Relaxed structures: GaAlO3

In GaAlO3, a fraction x of the Ga atoms was replaced by Sc. Every composition used one cell of 10 atoms with 2 of these sites, and the atoms and the lattice relaxed.

GaAlO3 (R-3), relaxed in LDA (VASP):
{"group": "R-3", "cell": {"a": 4.847, "c": 13.141}, "sites": [["Al", "6c", 0, 0, 0.3493], ["Ga", "6c", 0, 0, 0.1414], ["O", "18f", 0.01, 0.3093, 0.2527]]}
